In2B2N3Sb (Amm2)

In2B2N3Sb was derived from Al2B2N3P (Amm2; itself made from BN by substitution) by replacing P by Sb, then replacing Al by In.

PBE: plane-wave DFT (VASP), gave the structure
PET-OMAD-S: machine-learned potential, relaxed for itself

Computing times, on virtual CPUs of a shared server
Method | k-points | One run
PBE (VASP) | 12×6×6 | 5.1 min on 1 CPU
rSCAN (VASP) | 12×6×6 | 3.6 min on 6 CPUs
PET-OMAD-S | n/a | under 1 s on 1 CPU
One run is the wall time to compute the 8-atom cell from scratch, at fixed geometry with those k-points, plus any analysis of its bands, orbitals and charges, which differs between methods.

An atom moved by 0.9 Å as the cell relaxed, so its bonds may not be those that it was built with. The cell's proportions changed by 34% as it relaxed. A machine-learned potential finds that this structure, once disturbed, distorts and gains at least 146 meV per atom.

data_In2B2N3Sb
_symmetry_space_group_name_H-M 'Amm2'
_symmetry_Int_Tables_number 38
_cell_length_a 2.882
_cell_length_b 10.252
_cell_length_c 12.031
_cell_angle_alpha 90
_cell_angle_beta 90
_cell_angle_gamma 90
loop_
_atom_site_label
_atom_site_fract_x
_atom_site_fract_y
_atom_site_fract_z
B1 0.5 0 0.0667
B2 0.5 0 0.3714
N1 0 0 0.0678
N2 0.5 0.1305 0.3719
In1 0 0.2397 0.2823
Sb1 0 0 0.6859

In has 2 N at 2.12 and 1 Sb at 2.91 Å.

Method | Formation energy (eV/atom) | Volume per atom (Å³)
PBE | 0.245 | 22.22
PET-OMAD-S | 0.232 | 24.13

It has no band gap in PBE. In GPAW, PBE gives a volume per atom of 21.63 Å³.

At 0 K, PET-OMAD-S finds a vibration that is very soft or unstable. In PBE it is unstable against its elements.